Magnetic moments of BaPr2MnS5 (I4/mcm)

The starting structure is Materials Project mp-16124.

VASP relaxed the atoms and the lattice in PBE, with PBE PAW potentials (S, Mn_pv, Ba_sv_GW, Pr_3), a 520 eV cutoff, Gaussian smearing of 0.05 eV and 4×4×4 k-points along the computed cell's own vectors. The spins are collinear and spin–orbit coupling is left out, so no moment has an orbital part. An atom's moment is the part within a sphere round it, so the atoms' moments needn't add up to the cell's. In a test, such moments on V to Ni lay typically 0.2 to 0.4 μB from measured ordered moments. In a test, a search of spin orders like the one below ended with antiparallel spins for three in four known antiferromagnets, and with parallel ones for seven in eight ferromagnets.

Computing times, on virtual CPUs of a shared Intel Xeon server
Method | k-points | Work | Runs | Total CPU time
PBE (VASP) | 4×4×4 | 1 cell of 18 atoms, relaxed | 5 | 3.2 h
A total includes any relaxation, mostly from another method's geometry, and further runs for band edges, spin states, other properties or references, whose cells and meshes can differ.

The 4f electrons of Pr are frozen in the core, as in Pr³⁺, so no computed moment includes theirs. By Hund's rules the free ion has 3.2 μB, from spin and orbit together, and a crystal's field can lower that. The PBE formation energy is against the pure elements, each relaxed by the same method. It includes the fitted corrections of Wang et al. (2021) that the Materials Project uses: −0.503 eV for each S. In a test on known compounds, such values lay typically 0.05 eV per atom from measured enthalpies, and over 0.18 in one case of ten. It doesn't show whether the crystal is stable against other compounds.

Net spin moment of the 18-atom cell, without the 4f electrons of Pr: PBE gives 0.00 μB
Formation energy: PBE gives −2.050 eV/atom
Volume: PBE gives 24.09 Å³ per atom

In PBE the state given has antiparallel spins that cancel, and a gap at the computed k-points. Its spins started with sizes of 5 μB on Mn. The crystal was first relaxed from a start with parallel spins, and one other pattern of signs was then tried at that geometry. That lay 55 meV per atom of Mn below the first state, so it was relaxed in its turn and is the one given. The first had parallel spins, with a net moment of 10.00 μB for this cell. An order that wasn't tried may lie lower. The relaxation kept the symmetry of the atoms and their starting spins. Any distortions of under 0.02 Å were then averaged out.

The crystal is tetragonal (I4/mcm). Its 18-atom cell in fractional coordinates:
a, b, c = 8.86, 8.86, 8.86 Å; α, β, γ = 126.62°, 126.62°, 78.87°
S 0.9843 0.4843 0.1992
S 0.7149 0.2149 0.1992
S 0.0157 0.5157 0.8008
S 0.5157 0.7149 0.5
S 0.2149 0.0157 0.5
S 0.4843 0.2851 0.5
S 0.7851 0.9843 0.5
S 0.2851 0.7851 0.8008
S 0 0 0
S 0.5 0.5 0
Mn 0.25 0.75 0.5
Mn 0.75 0.25 0.5
Ba 0.75 0.75 0
Ba 0.25 0.25 0
Pr 0.8383 0.6617 0.5
Pr 0.6617 0.1617 0.8235
Pr 0.3383 0.8383 0.1765
Pr 0.1617 0.3383 0.5

Spin moments in μB, without the 4f electrons of Pr, in the same order of atoms:
PBE: 0.03 −0.03 −0.03 0.03 0.03 −0.03 −0.03 0.03 0.00 0.00 3.95 −3.95 0.00 0.00 0.00 0.00 0.00 0.00

The measured lattice constant a is 7.8868 Å (Wakeshima and Hinatsu, 2000), while PBE gives 7.960 Å. The measured lattice constant c is 13.8004 Å (Wakeshima and Hinatsu, 2000), while PBE gives 13.686 Å.